Relaxed structures: C15H15N3O2

Hydrostatic pressure was applied to C15H15N3O2. The atoms and the lattice relaxed at each pressure.

C15H15N3O2 (P-1), relaxed in rVV10 (our DFT code):
{"group": "P-1", "cell": {"a": 8.144, "b": 8.332, "c": 11.068, "alpha": 92.94, "beta": 109.98, "gamma": 113.14}, "sites": [["C", "2i", 0.0341, 0.9302, 0.6573], ["C", "2i", 0.0373, 0.7079, 0.5064], ["C", "2i", 0.049, 0.3915, 0.1443], ["C", "2i", 0.0615, 0.9795, 0.2898], ["C", "2i", 0.0671, 0.2151, 0.4538], ["C", "2i", 0.1468, 0.5614, 0.234], ["C", "2i", 0.1623, 0.3016, 0.1332], ["C", "2i", 0.2364, 0.7715, 0.575], ["C", "2i", 0.2364, 0.9955, 0.7221], ["C", "2i", 0.2442, 0.8584, 0.0158], ["C", "2i", 0.2625, 0.5934, 0.9093], ["C", "2i", 0.3378, 0.9174, 0.6825], ["C", "2i", 0.342, 0.6313, 0.3125], ["C", "2i", 0.3572, 0.3728, 0.213], ["C", "2i", 0.4521, 0.5365, 0.3068], ["H", "2i", 0.0413, 0.4013, 0.5795], ["H", "2i", 0.0681, 0.6396, 0.2382], ["H", "2i", 0.0957, 0.1768, 0.0617], ["H", "2i", 0.1936, 0.8565, 0.0963], ["H", "2i", 0.2094, 0.4568, 0.9258], ["H", "2i", 0.2179, 0.9589, 0.9615], ["H", "2i", 0.2599, 0.5871, 0.809], ["H", "2i", 0.3001, 0.1318, 0.4357], ["H", "2i", 0.3114, 0.1113, 0.8035], ["H", "2i", 0.3139, 0.7078, 0.5445], ["H", "2i", 0.4002, 0.8972, 0.0572], ["H", "2i", 0.4125, 0.7625, 0.3775], ["H", "2i", 0.4128, 0.67, 0.98], ["H", "2i", 0.4426, 0.3019, 0.2071], ["H", "2i", 0.495, 0.9706, 0.7312], ["N", "2i", 0.1457, 0.6814, 0.9281], ["N", "2i", 0.2682, 0.2715, 0.5224], ["N", "2i", 0.3545, 0.4105, 0.6172], ["O", "2i", 0.0301, 0.1385, 0.8118], ["O", "2i", 0.2526, 0.0312, 0.3561]]}

C15H15N3O2 (P-1), at 1 GPa, relaxed in rVV10 (our DFT code):
{"group": "P-1", "cell": {"a": 8.026, "b": 8.144, "c": 10.786, "alpha": 92.5, "beta": 109.3, "gamma": 113.77}, "sites": [["C", "2i", 0.0395, 0.929, 0.6562], ["C", "2i", 0.0405, 0.7035, 0.5002], ["C", "2i", 0.0435, 0.3824, 0.1381], ["C", "2i", 0.0551, 0.9765, 0.2902], ["C", "2i", 0.064, 0.2186, 0.4569], ["C", "2i", 0.1433, 0.5572, 0.2275], ["C", "2i", 0.157, 0.2898, 0.1264], ["C", "2i", 0.2414, 0.7665, 0.5692], ["C", "2i", 0.244, 0.9946, 0.7208], ["C", "2i", 0.2534, 0.8745, 0.0214], ["C", "2i", 0.2715, 0.6034, 0.914], ["C", "2i", 0.3407, 0.6287, 0.3061], ["C", "2i", 0.3449, 0.9138, 0.6792], ["C", "2i", 0.3541, 0.3624, 0.2062], ["C", "2i", 0.4508, 0.5306, 0.3005], ["H", "2i", 0.0395, 0.4056, 0.5885], ["H", "2i", 0.0644, 0.6379, 0.2311], ["H", "2i", 0.0887, 0.1619, 0.0544], ["H", "2i", 0.2031, 0.8719, 0.1048], ["H", "2i", 0.2173, 0.4632, 0.9317], ["H", "2i", 0.2252, 0.9766, 0.9654], ["H", "2i", 0.2688, 0.597, 0.8111], ["H", "2i", 0.298, 0.1332, 0.4364], ["H", "2i", 0.319, 0.7015, 0.5369], ["H", "2i", 0.3211, 0.1134, 0.8032], ["H", "2i", 0.4114, 0.9158, 0.0613], ["H", "2i", 0.4135, 0.7637, 0.3708], ["H", "2i", 0.4239, 0.682, 0.9849], ["H", "2i", 0.4394, 0.2891, 0.2003], ["H", "2i", 0.4963, 0.0333, 0.2725], ["N", "2i", 0.1536, 0.693, 0.9338], ["N", "2i", 0.2672, 0.2753, 0.5254], ["N", "2i", 0.3542, 0.416, 0.6227], ["O", "2i", 0.0395, 0.1467, 0.8115], ["O", "2i", 0.2485, 0.0292, 0.3557]]}

C15H15N3O2 (P-1), at 1 GPa, relaxed in vdW-DF2 (VASP):
{"group": "P-1", "cell": {"a": 8.1, "b": 8.255, "c": 11.021, "alpha": 93.01, "beta": 109.5, "gamma": 113.57}, "sites": [["C", "2i", 0.0351, 0.9269, 0.6541], ["C", "2i", 0.0376, 0.7044, 0.5002], ["C", "2i", 0.0435, 0.3822, 0.1381], ["C", "2i", 0.058, 0.979, 0.2923], ["C", "2i", 0.0676, 0.2198, 0.4581], ["C", "2i", 0.1427, 0.555, 0.2273], ["C", "2i", 0.1571, 0.2914, 0.1269], ["C", "2i", 0.2373, 0.7677, 0.5688], ["C", "2i", 0.2386, 0.9922, 0.7187], ["C", "2i", 0.2536, 0.8739, 0.0215], ["C", "2i", 0.2716, 0.6037, 0.9147], ["C", "2i", 0.3389, 0.626, 0.3055], ["C", "2i", 0.3395, 0.9135, 0.6776], ["C", "2i", 0.3529, 0.3635, 0.206], ["C", "2i", 0.4491, 0.5298, 0.2998], ["H", "2i", 0.0403, 0.4032, 0.5867], ["H", "2i", 0.0649, 0.6338, 0.2317], ["H", "2i", 0.0903, 0.1654, 0.0562], ["H", "2i", 0.2047, 0.8718, 0.1028], ["H", "2i", 0.218, 0.4666, 0.9318], ["H", "2i", 0.2261, 0.9741, 0.9674], ["H", "2i", 0.2688, 0.5968, 0.8146], ["H", "2i", 0.3038, 0.1328, 0.4356], ["H", "2i", 0.3147, 0.7048, 0.5373], ["H", "2i", 0.3149, 0.1086, 0.8], ["H", "2i", 0.4095, 0.9139, 0.0605], ["H", "2i", 0.4102, 0.7583, 0.3698], ["H", "2i", 0.422, 0.6819, 0.9847], ["H", "2i", 0.4367, 0.2913, 0.1998], ["H", "2i", 0.4962, 0.9661, 0.7258], ["N", "2i", 0.1529, 0.6926, 0.934], ["N", "2i", 0.2705, 0.2774, 0.527], ["N", "2i", 0.3565, 0.4165, 0.6236], ["O", "2i", 0.0361, 0.1435, 0.8082], ["O", "2i", 0.2523, 0.0311, 0.3566]]}

C15H15N3O2 (P-1), at 2 GPa, relaxed in rVV10 (our DFT code):
{"group": "P-1", "cell": {"a": 7.951, "b": 8.024, "c": 10.585, "alpha": 92.14, "beta": 108.77, "gamma": 114.27}, "sites": [["C", "2i", 0.0392, 0.3758, 0.1338], ["C", "2i", 0.0416, 0.7, 0.4958], ["C", "2i", 0.0418, 0.9274, 0.6551], ["C", "2i", 0.0522, 0.975, 0.2913], ["C", "2i", 0.0632, 0.222, 0.4594], ["C", "2i", 0.1405, 0.5539, 0.223], ["C", "2i", 0.1525, 0.2815, 0.1216], ["C", "2i", 0.2438, 0.7632, 0.5649], ["C", "2i", 0.2476, 0.9938, 0.7194], ["C", "2i", 0.2597, 0.885, 0.0255], ["C", "2i", 0.2777, 0.6102, 0.917], ["C", "2i", 0.3394, 0.6262, 0.3015], ["C", "2i", 0.3484, 0.9117, 0.6764], ["C", "2i", 0.351, 0.3551, 0.2011], ["C", "2i", 0.4491, 0.526, 0.2958], ["H", "2i", 0.0391, 0.4088, 0.5947], ["H", "2i", 0.0617, 0.6362, 0.2262], ["H", "2i", 0.0829, 0.1515, 0.0492], ["H", "2i", 0.2081, 0.8814, 0.1104], ["H", "2i", 0.2236, 0.4682, 0.9369], ["H", "2i", 0.2318, 0.989, 0.9685], ["H", "2i", 0.2735, 0.6021, 0.8119], ["H", "2i", 0.2982, 0.1358, 0.4372], ["H", "2i", 0.3216, 0.6978, 0.5314], ["H", "2i", 0.3259, 0.1148, 0.8022], ["H", "2i", 0.414, 0.7637, 0.3661], ["H", "2i", 0.4189, 0.9274, 0.0654], ["H", "2i", 0.4318, 0.6912, 0.9871], ["H", "2i", 0.436, 0.2801, 0.1952], ["H", "2i", 0.4918, 0.0351, 0.2759], ["N", "2i", 0.1594, 0.701, 0.9375], ["N", "2i", 0.2677, 0.2793, 0.5276], ["N", "2i", 0.355, 0.4206, 0.627], ["O", "2i", 0.0446, 0.1526, 0.8097], ["O", "2i", 0.2471, 0.029, 0.3561]]}

C15H15N3O2 (P-1), at 2 GPa, relaxed in vdW-DF2 (VASP):
{"group": "P-1", "cell": {"a": 8.025, "b": 8.13, "c": 10.81, "alpha": 92.56, "beta": 109.13, "gamma": 113.94}, "sites": [["C", "2i", 0.0368, 0.9254, 0.6533], ["C", "2i", 0.0385, 0.7013, 0.4963], ["C", "2i", 0.0388, 0.3768, 0.1344], ["C", "2i", 0.0559, 0.9782, 0.2926], ["C", "2i", 0.067, 0.2226, 0.4601], ["C", "2i", 0.1396, 0.5524, 0.2237], ["C", "2i", 0.1521, 0.284, 0.1225], ["C", "2i", 0.2396, 0.7651, 0.5647], ["C", "2i", 0.2417, 0.9918, 0.7175], ["C", "2i", 0.2604, 0.8824, 0.0252], ["C", "2i", 0.278, 0.6087, 0.9172], ["C", "2i", 0.3373, 0.624, 0.3016], ["C", "2i", 0.3428, 0.9118, 0.6752], ["C", "2i", 0.3495, 0.3569, 0.2013], ["C", "2i", 0.4471, 0.5257, 0.2956], ["H", "2i", 0.0399, 0.4062, 0.5923], ["H", "2i", 0.0618, 0.6327, 0.2279], ["H", "2i", 0.0839, 0.1561, 0.0515], ["H", "2i", 0.2102, 0.8796, 0.1078], ["H", "2i", 0.2245, 0.4697, 0.9361], ["H", "2i", 0.2334, 0.9844, 0.9698], ["H", "2i", 0.2735, 0.6009, 0.8149], ["H", "2i", 0.3041, 0.135, 0.4358], ["H", "2i", 0.3174, 0.7018, 0.5322], ["H", "2i", 0.3191, 0.1102, 0.7992], ["H", "2i", 0.4101, 0.7586, 0.3658], ["H", "2i", 0.4171, 0.9227, 0.0645], ["H", "2i", 0.43, 0.6886, 0.9867], ["H", "2i", 0.433, 0.283, 0.1949], ["H", "2i", 0.4996, 0.0353, 0.277], ["N", "2i", 0.1591, 0.699, 0.9372], ["N", "2i", 0.2712, 0.281, 0.5287], ["N", "2i", 0.3575, 0.4205, 0.6273], ["O", "2i", 0.0402, 0.1479, 0.8077], ["O", "2i", 0.2516, 0.0311, 0.3564]]}

C15H15N3O2 (P-1), at 3 GPa, relaxed in rVV10 (our DFT code):
{"group": "P-1", "cell": {"a": 7.893, "b": 7.978, "c": 10.347, "alpha": 91.71, "beta": 108.55, "gamma": 114.37}, "sites": [["C", "2i", 0.0357, 0.3729, 0.1323], ["C", "2i", 0.0419, 0.6972, 0.4946], ["C", "2i", 0.0437, 0.9283, 0.6546], ["C", "2i", 0.0499, 0.9721, 0.2918], ["C", "2i", 0.0627, 0.2235, 0.4598], ["C", "2i", 0.138, 0.5523, 0.221], ["C", "2i", 0.1488, 0.2771, 0.1202], ["C", "2i", 0.2452, 0.7609, 0.5635], ["C", "2i", 0.2507, 0.996, 0.7181], ["C", "2i", 0.2642, 0.8886, 0.0276], ["C", "2i", 0.2824, 0.6121, 0.9183], ["C", "2i", 0.3382, 0.625, 0.2992], ["C", "2i", 0.3485, 0.3509, 0.1994], ["C", "2i", 0.3512, 0.9119, 0.6746], ["C", "2i", 0.4478, 0.5234, 0.2938], ["H", "2i", 0.0398, 0.4127, 0.5967], ["H", "2i", 0.0589, 0.6354, 0.2238], ["H", "2i", 0.0781, 0.1458, 0.0479], ["H", "2i", 0.2112, 0.8843, 0.1141], ["H", "2i", 0.227, 0.4692, 0.939], ["H", "2i", 0.2373, 0.9939, 0.9692], ["H", "2i", 0.279, 0.6046, 0.8112], ["H", "2i", 0.298, 0.136, 0.4372], ["H", "2i", 0.3229, 0.694, 0.5298], ["H", "2i", 0.3301, 0.1196, 0.8001], ["H", "2i", 0.4139, 0.7636, 0.3635], ["H", "2i", 0.4239, 0.9305, 0.0682], ["H", "2i", 0.4332, 0.2746, 0.1937], ["H", "2i", 0.437, 0.6923, 0.9896], ["H", "2i", 0.4882, 0.0343, 0.2787], ["N", "2i", 0.1638, 0.7042, 0.9388], ["N", "2i", 0.2681, 0.2812, 0.5279], ["N", "2i", 0.3556, 0.423, 0.6284], ["O", "2i", 0.0487, 0.1581, 0.8092], ["O", "2i", 0.2459, 0.0269, 0.356]]}

C15H15N3O2 (P-1), at 3 GPa, relaxed in vdW-DF2 (VASP):
{"group": "P-1", "cell": {"a": 7.962, "b": 8.05, "c": 10.606, "alpha": 92.17, "beta": 108.84, "gamma": 114.17}, "sites": [["C", "2i", 0.036, 0.3738, 0.1326], ["C", "2i", 0.0393, 0.9259, 0.6536], ["C", "2i", 0.0396, 0.6989, 0.4948], ["C", "2i", 0.0528, 0.9752, 0.2924], ["C", "2i", 0.0658, 0.2241, 0.4603], ["C", "2i", 0.1378, 0.5513, 0.2218], ["C", "2i", 0.1491, 0.2794, 0.1204], ["C", "2i", 0.2418, 0.7628, 0.5634], ["C", "2i", 0.2453, 0.9931, 0.7172], ["C", "2i", 0.2645, 0.8872, 0.0273], ["C", "2i", 0.2822, 0.6111, 0.9184], ["C", "2i", 0.3367, 0.6234, 0.2996], ["C", "2i", 0.3461, 0.9113, 0.6743], ["C", "2i", 0.3476, 0.3526, 0.1992], ["C", "2i", 0.4462, 0.5232, 0.2936], ["H", "2i", 0.0397, 0.4091, 0.5948], ["H", "2i", 0.0599, 0.6327, 0.2256], ["H", "2i", 0.0798, 0.1499, 0.0494], ["H", "2i", 0.2133, 0.8836, 0.1114], ["H", "2i", 0.2278, 0.4706, 0.9382], ["H", "2i", 0.2377, 0.9906, 0.9709], ["H", "2i", 0.2782, 0.6032, 0.8143], ["H", "2i", 0.3037, 0.1349, 0.4356], ["H", "2i", 0.3195, 0.6984, 0.5302], ["H", "2i", 0.3237, 0.1135, 0.7988], ["H", "2i", 0.4106, 0.7595, 0.3636], ["H", "2i", 0.4221, 0.9277, 0.0668], ["H", "2i", 0.4308, 0.2772, 0.1931], ["H", "2i", 0.435, 0.6912, 0.9886], ["H", "2i", 0.4954, 0.0355, 0.2786], ["N", "2i", 0.163, 0.7026, 0.9387], ["N", "2i", 0.2712, 0.2828, 0.5289], ["N", "2i", 0.3575, 0.423, 0.6288], ["O", "2i", 0.0449, 0.1534, 0.808], ["O", "2i", 0.2498, 0.0288, 0.3559]]}

C15H15N3O2 (P-1), at 4 GPa, relaxed in rVV10 (our DFT code):
{"group": "P-1", "cell": {"a": 7.844, "b": 7.918, "c": 10.195, "alpha": 91.56, "beta": 108.14, "gamma": 114.67}, "sites": [["C", "2i", 0.0337, 0.3692, 0.1301], ["C", "2i", 0.043, 0.6944, 0.4916], ["C", "2i", 0.0461, 0.9272, 0.6542], ["C", "2i", 0.0466, 0.9706, 0.2924], ["C", "2i", 0.0614, 0.2259, 0.461], ["C", "2i", 0.1372, 0.5512, 0.2178], ["C", "2i", 0.1463, 0.2718, 0.118], ["C", "2i", 0.2471, 0.7581, 0.5605], ["C", "2i", 0.2539, 0.9951, 0.7171], ["C", "2i", 0.2671, 0.8946, 0.0295], ["C", "2i", 0.2855, 0.6158, 0.9203], ["C", "2i", 0.3383, 0.6244, 0.2958], ["C", "2i", 0.3467, 0.3462, 0.1968], ["C", "2i", 0.3539, 0.9098, 0.6726], ["C", "2i", 0.4472, 0.5209, 0.2907], ["H", "2i", 0.0393, 0.4151, 0.6012], ["H", "2i", 0.0584, 0.6355, 0.2199], ["H", "2i", 0.0744, 0.1388, 0.046], ["H", "2i", 0.2129, 0.8901, 0.117], ["H", "2i", 0.2296, 0.4722, 0.9426], ["H", "2i", 0.2401, 0.0003, 0.9698], ["H", "2i", 0.2812, 0.6066, 0.8115], ["H", "2i", 0.2969, 0.1373, 0.4376], ["H", "2i", 0.3247, 0.6908, 0.5258], ["H", "2i", 0.3342, 0.1202, 0.7992], ["H", "2i", 0.4154, 0.7648, 0.3595], ["H", "2i", 0.4274, 0.937, 0.0703], ["H", "2i", 0.4309, 0.2686, 0.1914], ["H", "2i", 0.4409, 0.6974, 0.9915], ["H", "2i", 0.4849, 0.0364, 0.2812], ["N", "2i", 0.1667, 0.7088, 0.9406], ["N", "2i", 0.2679, 0.2836, 0.5291], ["N", "2i", 0.3555, 0.4257, 0.6311], ["O", "2i", 0.0536, 0.1628, 0.8078], ["O", "2i", 0.2436, 0.0261, 0.3562]]}

C15H15N3O2 (P-1), at 4 GPa, relaxed in vdW-DF2 (VASP):
{"group": "P-1", "cell": {"a": 7.912, "b": 8.002, "c": 10.427, "alpha": 91.93, "beta": 108.51, "gamma": 114.38}, "sites": [["C", "2i", 0.0343, 0.3711, 0.1312], ["C", "2i", 0.0411, 0.6969, 0.4931], ["C", "2i", 0.0423, 0.9262, 0.6535], ["C", "2i", 0.0491, 0.973, 0.2923], ["C", "2i", 0.0641, 0.2253, 0.4609], ["C", "2i", 0.1373, 0.5505, 0.2196], ["C", "2i", 0.1471, 0.2753, 0.1191], ["C", "2i", 0.2441, 0.7608, 0.5616], ["C", "2i", 0.2492, 0.9937, 0.7167], ["C", "2i", 0.267, 0.8913, 0.0289], ["C", "2i", 0.2849, 0.6132, 0.9196], ["C", "2i", 0.3371, 0.6231, 0.2972], ["C", "2i", 0.3466, 0.3489, 0.1977], ["C", "2i", 0.3495, 0.9104, 0.6729], ["C", "2i", 0.4464, 0.5215, 0.2916], ["H", "2i", 0.0389, 0.4112, 0.5976], ["H", "2i", 0.0594, 0.633, 0.2227], ["H", "2i", 0.0767, 0.1444, 0.0485], ["H", "2i", 0.2147, 0.8872, 0.1141], ["H", "2i", 0.2303, 0.4724, 0.941], ["H", "2i", 0.2408, 0.9953, 0.9713], ["H", "2i", 0.2803, 0.6043, 0.8138], ["H", "2i", 0.3018, 0.1348, 0.4354], ["H", "2i", 0.3217, 0.6956, 0.5278], ["H", "2i", 0.3285, 0.1157, 0.7982], ["H", "2i", 0.4123, 0.7606, 0.3607], ["H", "2i", 0.4251, 0.932, 0.0687], ["H", "2i", 0.4294, 0.2724, 0.1918], ["H", "2i", 0.4385, 0.6941, 0.9898], ["H", "2i", 0.4915, 0.0363, 0.2806], ["N", "2i", 0.1655, 0.7058, 0.9397], ["N", "2i", 0.2702, 0.2841, 0.5293], ["N", "2i", 0.3569, 0.4248, 0.6303], ["O", "2i", 0.0501, 0.1581, 0.8078], ["O", "2i", 0.2469, 0.0268, 0.3554]]}
